C3H5AuIN (P21/m)

C3H5AuIN was built from C3H5AuClN (P21) by replacing Cl by I.

Structure relaxed by HSE06+D3 in the program VASP. Relaxed separately: r2SCAN+D3(BJ) (our DFT code).

Computing times, on virtual CPUs of a shared AMD EPYC server
Method | k-points | One run
HSE06+D3 (VASP) | 4×3×2 | not given
r2SCAN+D3(BJ) (our DFT code) | 5×4×2 | 58 s on 1 CPU
r2SCAN+rVV10 (VASP) | 5×4×2 | not given
DD-RSH-CAM (our DFT code) | 3×2×1 | 63 s on 1 CPU
HSE06+BSE (VASP) | 6×4×3 | not given
One run is the wall time to compute the 22-atom cell from scratch, at fixed geometry with those k-points, plus any analysis of its bands, orbitals and charges, which differs between methods. One run of DD-RSH-CAM (our DFT code) leaves out the run for its permittivity. Semilocal runs correct the energies, forces and stresses of HSE06+D3 (VASP) for a coarse k-mesh, and a single run's time leaves them out. The time of a method with +BSE in its name includes its semilocal bands and screening, but not the run whose gap it borrows.

Spin-orbit coupling is left out of the properties listed below, though the crystal holds I. The formation energy's elemental references include diamond-cubic C and the I2 molecule. HSE06+D3 (VASP): In tests on layered crystals, this functional mostly had a layer's own lattice within 1%, but put the layers 2 to 3% too far apart. The HSE06+D3 k-mesh is coarse, which can put its gap about 0.05 eV off.

Property | Method and value
Band gap (eV) | HSE06+D3 gives 4.31, r2SCAN+D3(BJ) gives 3.42
Formation energy (eV/atom) | r2SCAN+D3(BJ) gives −0.085
Volume per atom (Å³) | HSE06+D3 gives 15.45, r2SCAN+D3(BJ) gives 14.55

In HSE06+D3 the gap is nearly direct. The hybrid DD-RSH-CAM in our DFT code disagrees on the band gap, giving 5.80 eV. The machine-learned potential SevenNet-l3i5+D3(BJ) disagrees on the volume per atom, giving 13.12 Å³. Excitons were added by the Bethe-Salpeter equation (HSE06+BSE, in VASP), on PBEsol bands moved rigidly to the gap of HSE06+D3. In tests, such excitons' binding energies lay up to 35% above those of published calculations. The ions are held still. In a polar crystal their screening weakens the real binding, at times severalfold if it is well under 1 eV. The equation's k-mesh and limited bands can put its refractive index 5% off, or 10% near the absorption edge. HSE06's gap is often 1 to 3 eV too narrow in a wide-gap crystal, and about 1 eV in a thin film, which puts the excitons too low by as much, and an index up to 15% too high. In HSE06+BSE, the lowest direct exciton's binding energy is 1.18 eV, the lowest bright exciton's energy is 3.30 eV and the mean refractive index at 589 nm is 2.00. The binding energy counts from the smallest direct gap, and that exciton is dark or weak.

At 0 K, rVV10 in our DFT code finds almost no stiffness against one strain.

The crystal is monoclinic (P21/m). Its primitive cell in extended XYZ format, in Å:
22
Lattice="4.7333 0 0.029 0 6.9397 0 -1.1106 0 10.3412" pbc="T T T"
H 2.877 0.804 7.263
H 0.746 4.274 3.107
H 2.877 2.576 7.263
H 0.746 6.046 3.107
H 2.008 1.69 5.09
H 1.615 5.16 5.28
H 0.736 2.576 5.939
H 2.886 6.046 4.431
H 0.736 0.804 5.939
H 2.886 4.273 4.431
C 0.776 1.69 9.334
C 2.847 5.16 1.036
C 2.237 1.69 7.218
C 1.385 5.16 3.152
C 1.37 1.69 5.974
C 2.253 5.16 4.396
N 1.449 1.69 8.396
N 2.174 5.16 1.974
I 4.008 1.69 2.678
I -0.386 5.16 7.692
Au 0.764 1.69 0.58
Au 2.859 5.16 9.79